Relaxed structures: BaLa3Ag4

One point defect at a time was put into BaLa3Ag4: Ag vacancy; La-on-Ba antisite. The perfect cell has 32 atoms. Its lattice was held, and the atoms relaxed.

BaLa3Ag4 (P4/mmm), relaxed in r2SCAN+SOC:
{"group": "P4/mmm", "cell": {"a": 5.492, "c": 7.69}, "sites": [["Ag", "4i", 0, 0.5, 0.2724], ["Ba", "1a", 0, 0, 0], ["La", "1b", 0, 0, 0.5], ["La", "1c", 0.5, 0.5, 0], ["La", "1d", 0.5, 0.5, 0.5]]}

A neutral Ag vacancy in BaLa3Ag4 (P4/mmm), 32-atom cell, relaxed in r2SCAN:
{"group": "Imm2", "cell": {"a": 10.993, "b": 10.993, "c": 15.377}, "sites": [["Ag", "2a", 0, 0, 0.1372], ["Ag", "2a", 0, 0, 0.3614], ["Ag", "2a", 0, 0, 0.6369], ["Ag", "2b", 0, 0.5, 0.1348], ["Ag", "2b", 0, 0.5, 0.3629], ["Ag", "2b", 0, 0.5, 0.6388], ["Ag", "2b", 0, 0.5, 0.8656], ["Ag", "8e", 0.2494, 0.2521, 0.1358], ["Ag", "8e", 0.2496, 0.2515, 0.3636], ["Ba", "4d", 0, 0.2395, 0.9965], ["Ba", "4d", 0, 0.2448, 0.4991], ["La", "4c", 0.2332, 0.5, 0.5053], ["La", "4c", 0.2439, 0.5, 0.0006], ["La", "4c", 0.2474, 0, 0.7514], ["La", "4c", 0.2488, 0, 0.2506], ["La", "4d", 0, 0.2516, 0.7488], ["La", "4d", 0, 0.2519, 0.2481]]}

A neutral Ag vacancy in BaLa3Ag4 (P4/mmm), 32-atom cell, relaxed in PBEsol:
{"group": "Imm2", "cell": {"a": 10.813, "b": 10.813, "c": 15.102}, "sites": [["Ag", "2a", 0, 0, 0.1342], ["Ag", "2a", 0, 0, 0.3627], ["Ag", "2a", 0, 0, 0.6394], ["Ag", "2a", 0, 0, 0.8657], ["Ag", "2b", 0, 0.5, 0.1369], ["Ag", "2b", 0, 0.5, 0.3624], ["Ag", "2b", 0, 0.5, 0.635], ["Ag", "8e", 0.249, 0.2492, 0.3642], ["Ag", "8e", 0.2491, 0.2475, 0.1352], ["Ba", "4d", 0, 0.2542, 0.4992], ["Ba", "4d", 0, 0.2618, 0.9957], ["La", "4c", 0.2328, 0, 0.5057], ["La", "4c", 0.2443, 0, 0.0006], ["La", "4c", 0.2463, 0.5, 0.7521], ["La", "4c", 0.2492, 0.5, 0.2503], ["La", "4d", 0, 0.2478, 0.2478], ["La", "4d", 0, 0.2496, 0.7493]]}

A neutral Ag vacancy in BaLa3Ag4 (P4/mmm), 32-atom cell, relaxed in r2SCAN+SOC:
{"group": "Imm2", "cell": {"a": 10.984, "b": 10.984, "c": 15.381}, "sites": [["Ag", "2a", 0, 0, 0.1373], ["Ag", "2a", 0, 0, 0.3613], ["Ag", "2a", 0, 0, 0.6371], ["Ag", "2b", 0, 0.5, 0.135], ["Ag", "2b", 0, 0.5, 0.3628], ["Ag", "2b", 0, 0.5, 0.6387], ["Ag", "2b", 0, 0.5, 0.8656], ["Ag", "8e", 0.2493, 0.252, 0.1358], ["Ag", "8e", 0.2496, 0.2515, 0.3636], ["Ba", "4d", 0, 0.2393, 0.9964], ["Ba", "4d", 0, 0.2447, 0.4991], ["La", "4c", 0.2332, 0.5, 0.5052], ["La", "4c", 0.2436, 0.5, 0.0006], ["La", "4c", 0.2472, 0, 0.7514], ["La", "4c", 0.2488, 0, 0.2506], ["La", "4d", 0, 0.2517, 0.7487], ["La", "4d", 0, 0.2519, 0.2481]]}

A neutral La-on-Ba antisite in BaLa3Ag4 (P4/mmm), 32-atom cell, relaxed in r2SCAN:
{"group": "I4/mmm", "cell": {"a": 10.993, "c": 15.377}, "sites": [["Ag", "16n", 0, 0.2385, 0.1303], ["Ag", "16n", 0, 0.251, 0.3639], ["Ba", "2b", 0, 0, 0.5], ["Ba", "4c", 0, 0.5, 0], ["La", "2a", 0, 0, 0], ["La", "4d", 0, 0.5, 0.25], ["La", "4e", 0, 0, 0.2514], ["La", "8f", 0.25, 0.25, 0.25], ["La", "8h", 0.2495, 0.2495, 0]]}

A neutral La-on-Ba antisite in BaLa3Ag4 (P4/mmm), 32-atom cell, relaxed in PBEsol:
{"group": "I4/mmm", "cell": {"a": 10.813, "c": 15.102}, "sites": [["Ag", "16n", 0, 0.2386, 0.1299], ["Ag", "16n", 0, 0.2512, 0.3646], ["Ba", "2b", 0, 0, 0.5], ["Ba", "4c", 0, 0.5, 0], ["La", "2a", 0, 0, 0], ["La", "4d", 0, 0.5, 0.25], ["La", "4e", 0, 0, 0.2523], ["La", "8f", 0.25, 0.25, 0.25], ["La", "8h", 0.2495, 0.2495, 0.5]]}

A neutral La-on-Ba antisite in BaLa3Ag4 (P4/mmm), 32-atom cell, relaxed in r2SCAN+SOC:
{"group": "I4/mmm", "cell": {"a": 10.984, "c": 15.381}, "sites": [["Ag", "16n", 0, 0.2384, 0.1302], ["Ag", "16n", 0, 0.2509, 0.3639], ["Ba", "2b", 0, 0, 0.5], ["Ba", "4c", 0, 0.5, 0], ["La", "2a", 0, 0, 0], ["La", "4d", 0, 0.5, 0.25], ["La", "4e", 0, 0, 0.2515], ["La", "8f", 0.25, 0.25, 0.25], ["La", "8h", 0.2495, 0.2495, 0]]}
